Crystal record: AuGaSe2 (C2/m)

AuGaSe2 was modelled from AuInS2 (C2/m; itself made from MnS by substitution) by replacing In by Ga, then replacing S by Se.

Method
Structure relaxed by PBE in the program VASP. Relaxed separately: the machine-learned potential PET-MAD-S 1.6.

Computing times, on virtual CPUs of a shared server
Method | k-points | One run
PBE (VASP) | 12×12×6 | 3.2 min on 1 CPU
PET-MAD-S 1.6 | n/a | under 1 s on 1 CPU
One run is the wall time to compute the 4-atom cell from scratch, at fixed geometry with those k-points, plus any analysis of its bands, orbitals and charges, which differs between methods.

A machine-learned potential finds that this structure, once disturbed, distorts and gains at least 168 meV per atom. The density of states is a broadened average over interpolated bands, and can be 20% or more from the value at the Fermi level itself. The Fermi velocity is from interpolated bands, which at times puts it 10 to 20% too low.

Structure
The crystal is monoclinic (C2/m). Its primitive cell in JSON:
{"lattice_angstrom": [[3.367, -1.9375, -0.075], [3.367, 1.9375, -0.075], [-2.3646, 0.0, 6.4344]], "species": ["Se", "Se", "Ga", "Au"], "fractional": [[0.7667, 0.7667, 0.2395], [0.2333, 0.2333, 0.7605], [0.0, 0.0, 0.0], [0.5, 0.5, 0.5]]}

Properties
Property | Method and value
Formation energy (eV/atom) | PBE gives −0.173, PET-MAD-S 1.6 gives −0.207
Volume per atom (Å³) | PBE gives 20.82, PET-MAD-S 1.6 gives 21.08
Density of states at E_F (states/eV per atom) | PBE gives 0.43
Mean Fermi velocity (10⁵ m/s) | PBE gives 6.4

It has no band gap in PBE, and the states at the Fermi level are mainly Se p and Au d.

Stability
At 0 K, PET-MAD-S 1.6 finds it unstable against strain.